Relaxed structures: Cs

In pure Cs, every Cs atom was replaced by Na, K or Rb. Each began in the structure of Cs, and the atoms and the lattice relaxed within its symmetry.

Cs (Im-3m), unstable to distortion according to a learned potential, relaxed in WC (Quantum ESPRESSO):
{"group": "Im-3m", "cell": {"a": 6.05}, "sites": [["Cs", "2a", 0, 0, 0]]}

Cs (Im-3m), unstable to distortion according to a learned potential, relaxed in rev-vdW-DF2 (CP2K):
{"group": "Im-3m", "cell": {"a": 5.91}, "sites": [["Cs", "2a", 0, 0, 0]]}

Na (Im-3m), relaxed in WC (Quantum ESPRESSO):
{"group": "Im-3m", "cell": {"a": 4.197}, "sites": [["Na", "2a", 0, 0, 0]]}

Na (Im-3m), relaxed in rev-vdW-DF2 (CP2K):
{"group": "Im-3m", "cell": {"a": 4.184}, "sites": [["Na", "2a", 0, 0, 0]]}

K (Im-3m), relaxed in WC (Quantum ESPRESSO):
{"group": "Im-3m", "cell": {"a": 5.178}, "sites": [["K", "2a", 0, 0, 0]]}

K (Im-3m), relaxed in rev-vdW-DF2 (CP2K):
{"group": "Im-3m", "cell": {"a": 5.24}, "sites": [["K", "2a", 0, 0, 0]]}

Rb (Im-3m), relaxed in WC (Quantum ESPRESSO):
{"group": "Im-3m", "cell": {"a": 5.608}, "sites": [["Rb", "2a", 0, 0, 0]]}
